Triclinic NiTe2V2O10 from first principles

The starting structure is Materials Project mp-559589.

VASP relaxed the atoms and the lattice in PBE+U, with PBE PAW potentials (O, V_pv, Ni_pv, Te), a 520 eV cutoff, Gaussian smearing of 0.05 eV, U = 3.25 eV on V d, U = 6.2 eV on Ni d and 5×4×4 k-points along the computed cell's own vectors. r2SCAN was run once at that geometry, with no U, from the same starting spins. The spins are collinear and spin–orbit coupling is left out, so no moment has an orbital part. An atom's moment is the part within a sphere round it, so the atoms' moments needn't add up to the cell's. In a test, such moments on V to Ni lay typically 0.2 to 0.4 μB from measured ordered moments.

Computing times, on virtual CPUs of a shared server
Method | k-points | Work | Runs | Total CPU time
PBE+U (VASP) | 5×4×4 | 1 cell of 15 atoms, relaxed | 4 | 1.8 h
r2SCAN (VASP) | 5×4×4 | 1 cell of 15 atoms, fixed geometry | 1 | 38 min
A total includes any relaxation, mostly from another method's geometry, and further runs for band edges, spin states, other properties or references, whose cells and meshes can differ.

The PBE+U formation energy is against the pure elements, each relaxed by the same method but with no U on V or Ni. It includes the fitted corrections of Wang et al. (2021) that the Materials Project uses: −0.687 eV for each O, −1.700 eV for each V and −2.541 eV for each Ni. In a test on known compounds, such values lay typically 0.05 eV per atom from measured enthalpies, and over 0.18 in one case of ten. It doesn't show whether the crystal is stable against other compounds.

Net spin moment of the 15-atom cell: PBE+U gives 2.00 μB, r2SCAN gives 2.00 μB
Formation energy: PBE+U gives −1.858 eV/atom
Volume: PBE+U gives 12.30 Å³ per atom

In PBE+U the state given has parallel spins, and a gap at the computed k-points. Its spins started with sizes of 3 μB on V and 1 μB on Ni. The crystal was relaxed from a start with parallel spins. No other order was tried, so the true one is left open. The relaxation kept the symmetry of the atoms and their starting spins. Any distortions of under 0.02 Å were then averaged out.

The crystal is triclinic (P-1). Its 15-atom cell in extended XYZ format, in Å:
15
Lattice="4.8717 -0.0062 0.0029 1.8596 6.1502 0.0003 2.3618 -0.0831 6.1579" pbc="T T T"
O 1.87 3.235 1.817
O 7.223 2.825 4.344
O 4.147 2.115 0.847
O 4.946 3.946 5.314
O 4.01 0.936 5.929
O 5.083 5.125 0.232
O 4.862 1.945 3.539
O 4.231 4.116 2.622
O 6.562 5.389 3.618
O 2.531 0.672 2.543
V 5.775 3.708 3.855
V 3.318 2.353 2.306
Ni 0.93 3.075 0
Te 3.566 5.544 1.35
Te 5.527 0.517 4.811

Spin moments in μB, in the same order of atoms:
PBE+U: 0.01 0.01 0.01 0.01 0.02 0.02 0.00 0.00 0.00 0.00 0.06 0.06 1.80 0.00 0.00
r2SCAN: 0.03 0.03 0.02 0.02 0.04 0.04 0.00 0.00 0.00 0.00 0.06 0.06 1.67 0.00 0.00